Computed properties of InNbF8 (Amm2)

The starting structure is that of GeF4 (I-43m), with Ge replaced by equal parts of In and Nb in one ordered arrangement.

VASP relaxed the cell in HSE06+D3, with PBE PAW potentials (F, Nb_sv, In_d), a 520 eV cutoff, Gaussian smearing of 0.02 eV, 25% exact exchange screened at 0.2 1/Å, and energies, forces and stresses corrected to twice the k-points along each axis by r2SCAN's change. That geometry also served for G0W0@PBEsol (VASP). A copy was also relaxed with r2SCAN+D3(BJ) (VASP).

Computing times, on virtual CPUs of a shared AMD EPYC server
Method | k-points | One run
HSE06+D3 (VASP) | 2×3×3 | 5.7 min on 6 CPUs
r2SCAN+D3(BJ) (VASP) | 4×6×6 | 4.5 min on 1 CPU
r2SCAN+rVV10 (VASP) | 4×6×6 | 3.4 min on 4 CPUs
TASK (VASP) | 4×6×6 | 23 min on 1 CPU
DD-RSH-CAM (VASP) | 2×3×3 | 4.3 min on 6 CPUs
G0W0@PBEsol (VASP) | 3×4×4 | 6.3 min on 16 CPUs
evGW0@r2SCAN (VASP) | 2×2×2 | 5.5 min on 6 CPUs
G0W0+BSE (VASP) | 3×5×5 | 5.7 min on 16 CPUs
One run is the wall time to compute the 10-atom cell from scratch, at fixed geometry with those k-points, plus any analysis of its bands, orbitals and charges, which differs between methods. One run of DD-RSH-CAM (VASP) leaves out the run for its permittivity. Semilocal runs correct the energies, forces and stresses of HSE06+D3 (VASP) for a coarse k-mesh, and a single run's time leaves them out. The time of a method with +BSE in its name includes its semilocal bands and screening, but not the run whose gap it borrows.

The G0W0@PBEsol gap is rough, as its basis and k-mesh aren't fully converged. Optical values are for the mean permittivity over polarisations, from direct transitions, broadened by 0.1 eV or more, and lack excitons, local fields and phonons. They have a k-mesh of their own (8×12×12), which can leave them a few per cent off. For G0W0@PBEsol they come from the transitions of r2SCAN+D3(BJ), all moved by the difference between the direct gaps, which can jump by a few tenths of an eV where that gap changes its k-point or its bands. For HSE06+D3 they come from its own bands, often on a coarser mesh. The onset of absorption is not the band gap. In tests on known crystals, it was typically 23% too low in PBEsol and 8% too low in r2SCAN, but 9% too high with the hybrid HSE06. HSE06+D3 (VASP): In tests on layered crystals, this functional mostly had a layer's own lattice within 1%, but put the layers 2 to 3% too far apart. The HSE06+D3 k-mesh is coarse, which can put its gap about 0.1 eV off.

Property | HSE06+D3 | G0W0@PBEsol | r2SCAN+D3(BJ)
Band gap (eV) | 6.04 | 7.09 | 4.74
Formation energy (eV/atom) | n/a | n/a | −3.080
Volume per atom (Å³) | 12.72 | n/a | 12.23
Onset of strong absorption (10 per μm), in eV | 7.08 | 9.13 | 5.51

In HSE06+D3 the gap is indirect. The self-consistent evGW0@r2SCAN in the program VASP gives a band gap of 8.09 eV. The hybrid DD-RSH-CAM in the program VASP disagrees on the band gap, giving 9.45 eV. Excitons were added by the Bethe-Salpeter equation (G0W0+BSE, in VASP), on PBEsol bands moved rigidly to the gap of G0W0@PBEsol. In tests, such excitons' binding energies lay up to 35% above those of published calculations. The ions are held still. In a polar crystal their screening weakens the real binding, at times severalfold if it is well under 1 eV. The equation's k-mesh and limited bands can put its refractive index 5% off, or 10% near the absorption edge. Too narrow a borrowed gap puts the excitons too low by as much, and an index too high. In G0W0+BSE, the lowest direct exciton's binding energy is 1.59 eV, the lowest bright exciton's energy is 6.00 eV, the onset of strong absorption is 6.01 eV and the mean refractive index at 589 nm is 1.62. The binding energy counts from the smallest direct gap, and that exciton is dark or weak.

At 0 K, the machine-learned potential PET-MAD-S 1.6+D3(BJ) finds it unstable, with imaginary vibration in a supercell of 80 atoms (down to 68i cm⁻¹).

{"space_group": "Amm2 (No. 38)", "abc_angstrom": [7.032, 6.337, 5.709], "angles": [90, 90, 90], "sites": [["F", "4d", 0, 0.2431, 0.1267], ["F", "4c", 0.2973, 0, 0.8399], ["F", "4c", 0.2804, 0, 0.4025], ["F", "4e", 0.5, 0.2184, 0.157], ["Nb", "2b", 0.5, 0, 0.5746], ["In", "2a", 0, 0, 0.8732]]}